Relaxed structures: MgLaCu2

Superlattices of MgLaCu2 and MgSmCu2 were built with (0001) interfaces. Each has n planes of La and then n of Sm, and n was varied. Each stands free: its atoms and lattice relaxed, so the two kinds of layer share one in-plane lattice. The two pure crystals are given unstrained, in the same structure.

MgLaCu2 (P63/mmc), relaxed in PBEsol:
{"group": "P6_3/mmc", "cell": {"a": 4.571, "c": 8.825}, "sites": [["Cu", "4f", "1/3", "2/3", 0.5761], ["La", "2c", "1/3", "2/3", 0.25], ["Mg", "2a", 0, 0, 0]]}
